Relaxed structures: LaAsO4

Biaxial strain was applied to LaAsO4 in the (001) plane. Positive strain is tensile. The atoms and the rest of the lattice relaxed, so that the only stress is the imposed one.

LaAsO4 (I41/amd), relaxed in PBEsol (Quantum ESPRESSO):
{"group": "I4_1/amd", "origin": 2, "cell": {"a": 7.405, "c": 6.557}, "sites": [["As", "4a", 0, 0.25, 0.875], ["La", "4b", 0, 0.25, 0.375], ["O", "16h", 0, 0.0712, 0.7073]]}

LaAsO4 (I41/amd), -1% biaxial strain in the (001) plane, relaxed in HSE06 (VASP):
{"group": "I4_1/amd", "origin": 2, "cell": {"a": 7.329, "c": 6.602}, "sites": [["As", "4a", 0, 0.25, 0.875], ["La", "4b", 0, 0.25, 0.375], ["O", "16h", 0, 0.0723, 0.7115]]}

LaAsO4 (I41/amd), -1% biaxial strain in the (001) plane, relaxed in PBEsol (Quantum ESPRESSO):
{"group": "I4_1/amd", "origin": 2, "cell": {"a": 7.331, "c": 6.602}, "sites": [["As", "4a", 0, 0.25, 0.875], ["La", "4b", 0, 0.25, 0.375], ["O", "16h", 0, 0.0701, 0.7081]]}

LaAsO4 (I41/amd), -1% biaxial strain in the (001) plane, relaxed in r2SCAN (VASP):
{"group": "I4_1/amd", "origin": 2, "cell": {"a": 7.323, "c": 6.624}, "sites": [["As", "4a", 0, 0.25, 0.875], ["La", "4b", 0, 0.25, 0.375], ["O", "16h", 0, 0.0714, 0.7117]]}

LaAsO4 (I41/amd), -2% biaxial strain in the (001) plane, relaxed in HSE06 (VASP):
{"group": "I4_1/amd", "origin": 2, "cell": {"a": 7.255, "c": 6.644}, "sites": [["As", "4a", 0, 0.25, 0.875], ["La", "4b", 0, 0.25, 0.375], ["O", "16h", 0, 0.0712, 0.7123]]}

LaAsO4 (I41/amd), -2% biaxial strain in the (001) plane, relaxed in PBEsol (Quantum ESPRESSO):
{"group": "I4_1/amd", "origin": 2, "cell": {"a": 7.257, "c": 6.652}, "sites": [["As", "4a", 0, 0.25, 0.875], ["La", "4b", 0, 0.25, 0.375], ["O", "16h", 0, 0.0692, 0.7089]]}

LaAsO4 (I41/amd), -2% biaxial strain in the (001) plane, relaxed in r2SCAN (VASP):
{"group": "I4_1/amd", "origin": 2, "cell": {"a": 7.249, "c": 6.673}, "sites": [["As", "4a", 0, 0.25, 0.875], ["La", "4b", 0, 0.25, 0.375], ["O", "16h", 0, 0.0704, 0.7125]]}

LaAsO4 (I41/amd), -3% biaxial strain in the (001) plane, relaxed in HSE06 (VASP):
{"group": "I4_1/amd", "origin": 2, "cell": {"a": 7.181, "c": 6.707}, "sites": [["As", "4a", 0, 0.25, 0.875], ["La", "4b", 0, 0.25, 0.375], ["O", "16h", 0, 0.0702, 0.7133]]}

LaAsO4 (I41/amd), -3% biaxial strain in the (001) plane, relaxed in PBEsol (Quantum ESPRESSO):
{"group": "I4_1/amd", "origin": 2, "cell": {"a": 7.183, "c": 6.708}, "sites": [["As", "4a", 0, 0.25, 0.875], ["La", "4b", 0, 0.25, 0.375], ["O", "16h", 0, 0.0683, 0.7098]]}

LaAsO4 (I41/amd), -3% biaxial strain in the (001) plane, relaxed in r2SCAN (VASP):
{"group": "I4_1/amd", "origin": 2, "cell": {"a": 7.175, "c": 6.728}, "sites": [["As", "4a", 0, 0.25, 0.875], ["La", "4b", 0, 0.25, 0.375], ["O", "16h", 0, 0.0694, 0.7134]]}

LaAsO4 (I41/amd), -3% biaxial strain in the (001) plane, other dimensions held, relaxed in HSE06 (VASP):
{"group": "I4_1/amd", "origin": 2, "cell": {"a": 7.181, "c": 6.557}, "sites": [["As", "4a", 0, 0.25, 0.875], ["La", "4b", 0, 0.25, 0.375], ["O", "16h", 0, 0.0696, 0.7118]]}

LaAsO4 (I41/amd), -3% biaxial strain in the (001) plane, other dimensions held, relaxed in PBEsol (Quantum ESPRESSO):
{"group": "I4_1/amd", "origin": 2, "cell": {"a": 7.183, "c": 6.557}, "sites": [["As", "4a", 0, 0.25, 0.875], ["La", "4b", 0, 0.25, 0.375], ["O", "16h", 0, 0.0676, 0.7085]]}

LaAsO4 (I41/amd), -3% biaxial strain in the (001) plane, other dimensions held, relaxed in r2SCAN (VASP):
{"group": "I4_1/amd", "origin": 2, "cell": {"a": 7.175, "c": 6.578}, "sites": [["As", "4a", 0, 0.25, 0.875], ["La", "4b", 0, 0.25, 0.375], ["O", "16h", 0, 0.0689, 0.712]]}
